Relaxed structures: In3Ga2AlP6

In In3Ga2AlP6, one In atom in 9 (site 1 of 2) was replaced by Cd, Sn or Hg. All runs used one cell of 36 atoms, in which the atoms and the lattice relaxed.

In3Ga2AlP6 (P1), relaxed in PBEsol:
36
Lattice="3.7961 -2.8249 7.5741 -2.5517 5.6495 7.5955 -6.3471 -8.4739 0.0214" pbc="T T T"
P -6.874 -7.065 1.867
Ga -5.08 -8.473 2.552
P -3.285 -7.062 3.225
P -3.286 -1.413 3.225
In -1.276 -2.827 3.797
In -1.276 2.822 3.797
P -5.613 -4.238 4.392
P 0.734 -1.414 4.37
Ga -3.818 -5.649 5.066
Ga -3.818 0.001 5.066
P -2.024 -4.239 5.749
P -2.024 1.41 5.749
In -0.01 -5.649 6.322
In -6.358 -2.824 6.344
In -0.011 0.001 6.322
P -4.347 -7.059 6.912
P 2.001 -4.235 6.89
P -4.347 -1.41 6.912
Al -2.551 -8.473 7.596
Al -2.551 -2.824 7.596
Al -2.551 2.826 7.596
P -0.756 -7.058 8.28
P -7.103 -4.233 8.301
P -0.756 -1.409 8.28
In 1.255 -2.824 8.846
In -5.093 -5.648 8.868
In -5.093 0.001 8.868
P -3.079 -4.24 9.441
P -3.079 1.409 9.441
Ga -1.284 -5.649 10.126
Ga -1.284 0.001 10.126
P 0.51 1.412 10.799
In -3.827 -2.827 11.393
P -1.817 -1.414 11.966
Ga -0.023 2.825 12.64
P -4.575 -4.239 13.345

Cd substituting for In (site 1 of 2) in In3Ga2AlP6 (P1), 1 in 9, relaxed in PBEsol:
36
Lattice="3.7985 -2.8207 7.5748 -2.5739 5.6164 7.5971 -6.3532 -8.4228 0.0368" pbc="T T T"
P -6.878 -7.042 1.865
Ga -5.09 -8.412 2.567
P -3.276 -7.025 3.245
P -3.305 -1.385 3.223
In -1.309 -2.79 3.805
In -1.29 2.774 3.772
P -5.635 -4.225 4.406
P 0.736 -1.415 4.369
Ga -3.828 -5.617 5.082
Ga -3.84 -0.015 5.071
P -2.034 1.389 5.745
P -2.026 -4.218 5.766
In 0.01 -5.598 6.34
In -0.025 -0.027 6.342
In -6.392 -2.814 6.357
P -4.355 -7.033 6.924
P 2.02 -4.199 6.898
P -4.383 -1.402 6.93
Al -2.55 -8.439 7.621
Al -2.566 -2.793 7.611
Al -2.58 2.813 7.587
P -0.754 -7.012 8.291
P -7.122 -4.215 8.323
P -0.765 -1.421 8.294
Cd 1.243 -2.815 8.85
In -5.108 -5.624 8.878
In -5.122 0.008 8.886
P -3.09 -4.222 9.455
P -3.106 1.413 9.454
Ga -1.31 -0.012 10.111
Ga -1.286 -5.617 10.153
P 0.501 1.382 10.786
In -3.839 -2.816 11.41
P -1.828 -1.404 11.977
Ga -0.044 2.779 12.639
P -4.601 -4.226 13.354

Sn substituting for In (site 1 of 2) in In3Ga2AlP6 (P1), 1 in 9, relaxed in PBEsol:
36
Lattice="3.7545 -2.8275 7.5777 -2.5481 5.637 7.6046 -6.4104 -8.5453 0.0643" pbc="T T T"
P -6.913 -7.089 1.9
Ga -5.141 -8.555 2.585
P -3.359 -7.123 3.246
P -3.343 -1.475 3.256
In -1.294 -2.873 3.815
In -1.283 2.815 3.84
P -5.68 -4.303 4.419
P 0.693 -1.409 4.361
Ga -3.887 -5.711 5.088
Ga -3.854 -0.031 5.109
P -2.089 -4.284 5.754
P -2.053 1.38 5.775
In -0.011 -0.006 6.335
In -0.078 -5.681 6.367
In -6.399 -2.904 6.394
P -4.427 -7.107 6.946
P 1.945 -4.231 6.885
P -4.385 -1.466 6.934
Al -2.63 -8.515 7.61
Al -2.601 -2.892 7.615
Al -2.563 2.797 7.625
P -0.833 -7.116 8.306
P -7.18 -4.321 8.341
P -0.795 -1.444 8.285
In -5.158 -5.72 8.929
Sn 1.234 -2.849 8.902
In -5.127 -0.072 8.906
P -3.15 -4.281 9.472
P -3.112 1.361 9.451
Ga -1.391 -5.725 10.153
Ga -1.31 -0.028 10.167
P 0.475 1.403 10.814
In -3.884 -2.878 11.444
P -1.876 -1.437 11.998
Ga -0.045 2.842 12.645
P -4.65 -4.308 13.386

Hg substituting for In (site 1 of 2) in In3Ga2AlP6 (P1), 1 in 9, relaxed in PBEsol:
36
Lattice="3.7973 -2.8229 7.564 -2.5806 5.6152 7.588 -6.3572 -8.4227 0.0423" pbc="T T T"
P -6.882 -7.049 1.863
Ga -5.091 -8.416 2.569
P -3.282 -7.025 3.243
P -3.31 -1.387 3.217
In -1.309 -2.791 3.797
P -5.641 -4.229 4.399
P 0.733 -1.416 4.365
Ga -3.832 -5.618 5.078
Ga -3.847 -0.01 5.066
P -2.039 1.386 5.742
P -2.033 -4.216 5.759
In 0.002 -5.594 6.34
In -0.024 -0.027 6.336
In -6.399 -2.819 6.35
P -4.36 -7.033 6.922
P 2.022 -4.202 6.893
P -4.389 -1.406 6.918
Al -2.557 -8.441 7.61
Al -2.575 -2.797 7.604
Al -2.58 2.81 7.584
P -0.76 -7.017 8.284
P -7.13 -4.217 8.318
P -0.771 -1.424 8.288
Hg 1.234 -2.813 8.839
In -5.114 -5.625 8.875
In -5.131 0.005 8.874
P -3.097 -4.222 9.448
P -3.114 1.408 9.441
Ga -1.297 -5.62 10.139
Ga -1.317 -0.011 10.105
P 0.495 1.378 10.776
In 2.5 -0.055 11.33
In -3.849 -2.813 11.401
P -1.834 -1.403 11.967
Ga -0.051 2.783 12.624
P -4.61 -4.23 13.341
